Relaxed structures: TiCrP

In TiCrP, every Ti atom was replaced by Ni or Ga. Each began in the structure of TiCrP, and the atoms and the lattice relaxed within its symmetry.

NiCrP (P-62m), spin-polarized, unstable to distortion according to a learned potential, relaxed in PBEsol (VASP):
{"group": "P-62m", "cell": {"a": 6.009, "c": 3.239}, "sites": [["Cr", "3f", 0, 0.2639, 0], ["Ni", "3g", 0, 0.6048, 0.5], ["P", "1b", 0, 0, 0.5], ["P", "2c", "1/3", "2/3", 0]]}

GaCrP (P-62m), held on the lattice of TiCrP, relaxed in PBEsol (VASP):
{"group": "P-62m", "cell": {"a": 6.344, "c": 3.2}, "sites": [["Cr", "3f", 0, 0.2672, 0], ["Ga", "3g", 0, 0.6105, 0.5], ["P", "1b", 0, 0, 0.5], ["P", "2c", "1/3", "2/3", 0]]}
